Relaxed structures: Zr2InAl

In Zr2InAl, one Al atom in 8 was replaced by Si, Fe or Cd. All runs used one cell of 32 atoms, in which the atoms and the lattice relaxed.

Zr2InAl (I4/mmm), relaxed in PBEsol:
{"group": "I4/mmm", "cell": {"a": 4.319, "c": 8.59}, "sites": [["Al", "2b", 0, 0, 0.5], ["In", "2a", 0, 0, 0], ["Zr", "4d", 0, 0.5, 0.25]]}

Zr2InAl (I4/mmm), relaxed in r2SCAN+rVV10:
{"group": "I4/mmm", "cell": {"a": 4.345, "c": 8.654}, "sites": [["Al", "2b", 0, 0, 0.5], ["In", "2a", 0, 0, 0], ["Zr", "4d", 0, 0.5, 0.25]]}

Zr2InAl (I4/mmm), relaxed in HSE06:
{"group": "I4/mmm", "cell": {"a": 4.348, "c": 8.684}, "sites": [["Al", "2b", 0, 0, 0.5], ["In", "2a", 0, 0, 0], ["Zr", "4d", 0, 0.5, 0.25]]}

Zr2InAl (I4/mmm), relaxed in HSEsol:
{"group": "I4/mmm", "cell": {"a": 4.314, "c": 8.608}, "sites": [["Al", "2b", 0, 0, 0.5], ["In", "2a", 0, 0, 0], ["Zr", "4d", 0, 0.5, 0.25]]}

Si substituting for Al in Zr2InAl (I4/mmm), 1 in 8, relaxed in r2SCAN:
{"group": "I4/mmm", "cell": {"a": 8.716, "c": 17.276}, "sites": [["Al", "2a", 0, 0, 0], ["Al", "4c", 0, 0.5, 0], ["Al", "8f", 0.25, 0.25, 0.25], ["In", "4d", 0, 0.5, 0.25], ["In", "4e", 0, 0, 0.2506], ["In", "8h", 0.2452, 0.2452, 0], ["Si", "2b", 0, 0, 0.5], ["Zr", "16n", 0, 0.2482, 0.3774], ["Zr", "16n", 0, 0.2509, 0.1255]]}

Si substituting for Al in Zr2InAl (I4/mmm), 1 in 8, relaxed in PBEsol:
{"group": "I4/mmm", "cell": {"a": 8.642, "c": 17.082}, "sites": [["Al", "2a", 0, 0, 0], ["Al", "4c", 0, 0.5, 0], ["Al", "8f", 0.25, 0.25, 0.25], ["In", "4d", 0, 0.5, 0.25], ["In", "4e", 0, 0, 0.2505], ["In", "8h", 0.2455, 0.2455, 0], ["Si", "2b", 0, 0, 0.5], ["Zr", "16n", 0, 0.248, 0.3776], ["Zr", "16n", 0, 0.251, 0.1254]]}

Si substituting for Al in Zr2InAl (I4/mmm), 1 in 8, relaxed in HSE06:
{"group": "I4/mmm", "cell": {"a": 8.692, "c": 17.284}, "sites": [["Al", "2a", 0, 0, 0], ["Al", "4c", 0, 0.5, 0], ["Al", "8f", 0.25, 0.25, 0.25], ["In", "4d", 0, 0.5, 0.25], ["In", "4e", 0, 0, 0.2506], ["In", "8h", 0.2457, 0.2457, 0], ["Si", "2b", 0, 0, 0.5], ["Zr", "16n", 0, 0.2482, 0.3774], ["Zr", "16n", 0, 0.2509, 0.1253]]}

Si substituting for Al in Zr2InAl (I4/mmm), 1 in 8, relaxed in HSEsol:
{"group": "I4/mmm", "cell": {"a": 8.626, "c": 17.132}, "sites": [["Al", "2a", 0, 0, 0], ["Al", "4c", 0, 0.5, 0], ["Al", "8f", 0.25, 0.25, 0.25], ["In", "4d", 0, 0.5, 0.25], ["In", "4e", 0, 0, 0.2505], ["In", "8h", 0.2459, 0.2459, 0], ["Si", "2b", 0, 0, 0.5], ["Zr", "16n", 0, 0.2482, 0.3774], ["Zr", "16n", 0, 0.2509, 0.1252]]}

Fe substituting for Al in Zr2InAl (I4/mmm), 1 in 8, spin-polarized, relaxed in r2SCAN:
{"group": "I4/mmm", "cell": {"a": 8.733, "c": 17.215}, "sites": [["Al", "2a", 0, 0, 0], ["Al", "4c", 0, 0.5, 0], ["Al", "8f", 0.25, 0.25, 0.25], ["Fe", "2b", 0, 0, 0.5], ["In", "4d", 0, 0.5, 0.25], ["In", "4e", 0, 0, 0.2505], ["In", "8h", 0.2472, 0.2472, 0.5], ["Zr", "16n", 0, 0.249, 0.1247], ["Zr", "16n", 0, 0.2495, 0.3758]]}

Fe substituting for Al in Zr2InAl (I4/mmm), 1 in 8, spin-polarized, relaxed in PBEsol:
{"group": "I4/mmm", "cell": {"a": 8.652, "c": 16.979}, "sites": [["Al", "2a", 0, 0, 0], ["Al", "4c", 0, 0.5, 0], ["Al", "8f", 0.25, 0.25, 0.25], ["Fe", "2b", 0, 0, 0.5], ["In", "4d", 0, 0.5, 0.25], ["In", "4e", 0, 0, 0.2501], ["In", "8h", 0.2463, 0.2463, 0.5], ["Zr", "16n", 0, 0.2478, 0.3767], ["Zr", "16n", 0, 0.2498, 0.1242]]}

Fe substituting for Al in Zr2InAl (I4/mmm), 1 in 8, spin-polarized, relaxed in HSE06:
{"group": "I4/mmm", "cell": {"a": 8.716, "c": 17.245}, "sites": [["Al", "2a", 0, 0, 0], ["Al", "4c", 0, 0.5, 0], ["Al", "8f", 0.25, 0.25, 0.25], ["Fe", "2b", 0, 0, 0.5], ["In", "4d", 0, 0.5, 0.25], ["In", "4e", 0, 0, 0.2508], ["In", "8h", 0.2482, 0.2482, 0.5], ["Zr", "16n", 0, 0.2486, 0.1252], ["Zr", "16n", 0, 0.2503, 0.3757]]}

Fe substituting for Al in Zr2InAl (I4/mmm), 1 in 8, spin-polarized, relaxed in HSEsol:
{"group": "I4/mmm", "cell": {"a": 8.646, "c": 17.094}, "sites": [["Al", "2a", 0, 0, 0], ["Al", "4c", 0, 0.5, 0], ["Al", "8f", 0.25, 0.25, 0.25], ["Fe", "2b", 0, 0, 0.5], ["In", "4d", 0, 0.5, 0.25], ["In", "4e", 0, 0, 0.2507], ["In", "8h", 0.2481, 0.2481, 0.5], ["Zr", "16n", 0, 0.2489, 0.1251], ["Zr", "16n", 0, 0.25, 0.3757]]}

Cd substituting for Al in Zr2InAl (I4/mmm), 1 in 8, relaxed in r2SCAN:
{"group": "I4/mmm", "cell": {"a": 8.736, "c": 17.392}, "sites": [["Al", "2a", 0, 0, 0], ["Al", "4c", 0, 0.5, 0], ["Al", "8f", 0.25, 0.25, 0.25], ["Cd", "2b", 0, 0, 0.5], ["In", "4d", 0, 0.5, 0.25], ["In", "4e", 0, 0, 0.2509], ["In", "8h", 0.2489, 0.2489, 0], ["Zr", "16n", 0, 0.2489, 0.1258], ["Zr", "16n", 0, 0.2526, 0.3738]]}

Cd substituting for Al in Zr2InAl (I4/mmm), 1 in 8, relaxed in PBEsol:
{"group": "I4/mmm", "cell": {"a": 8.658, "c": 17.199}, "sites": [["Al", "2a", 0, 0, 0], ["Al", "4c", 0, 0.5, 0], ["Al", "8f", 0.25, 0.25, 0.25], ["Cd", "2b", 0, 0, 0.5], ["In", "4d", 0, 0.5, 0.25], ["In", "4e", 0, 0, 0.251], ["In", "8h", 0.2491, 0.2491, 0], ["Zr", "16n", 0, 0.2488, 0.1258], ["Zr", "16n", 0, 0.2526, 0.3738]]}

Cd substituting for Al in Zr2InAl (I4/mmm), 1 in 8, relaxed in r2SCAN+rVV10:
{"group": "I4/mmm", "cell": {"a": 8.709, "c": 17.33}, "sites": [["Al", "2a", 0, 0, 0], ["Al", "4c", 0, 0.5, 0], ["Al", "8f", 0.25, 0.25, 0.25], ["Cd", "2b", 0, 0, 0.5], ["In", "4d", 0, 0.5, 0.25], ["In", "4e", 0, 0, 0.2509], ["In", "8h", 0.2491, 0.2491, 0], ["Zr", "16n", 0, 0.2489, 0.1258], ["Zr", "16n", 0, 0.2525, 0.3738]]}

Cd substituting for Al in Zr2InAl (I4/mmm), 1 in 8, relaxed in HSE06:
{"group": "I4/mmm", "cell": {"a": 8.719, "c": 17.385}, "sites": [["Al", "2a", 0, 0, 0], ["Al", "4c", 0, 0.5, 0], ["Al", "8f", 0.25, 0.25, 0.25], ["Cd", "2b", 0, 0, 0.5], ["In", "4d", 0, 0.5, 0.25], ["In", "4e", 0, 0, 0.2508], ["In", "8h", 0.2494, 0.2494, 0], ["Zr", "16n", 0, 0.249, 0.1257], ["Zr", "16n", 0, 0.2526, 0.3735]]}

Cd substituting for Al in Zr2InAl (I4/mmm), 1 in 8, relaxed in HSEsol:
{"group": "I4/mmm", "cell": {"a": 8.65, "c": 17.231}, "sites": [["Al", "2a", 0, 0, 0], ["Al", "4c", 0, 0.5, 0], ["Al", "8f", 0.25, 0.25, 0.25], ["Cd", "2b", 0, 0, 0.5], ["In", "4d", 0, 0.5, 0.25], ["In", "4e", 0, 0, 0.2508], ["In", "8h", 0.2494, 0.2494, 0], ["Zr", "16n", 0, 0.249, 0.1256], ["Zr", "16n", 0, 0.2524, 0.3737]]}
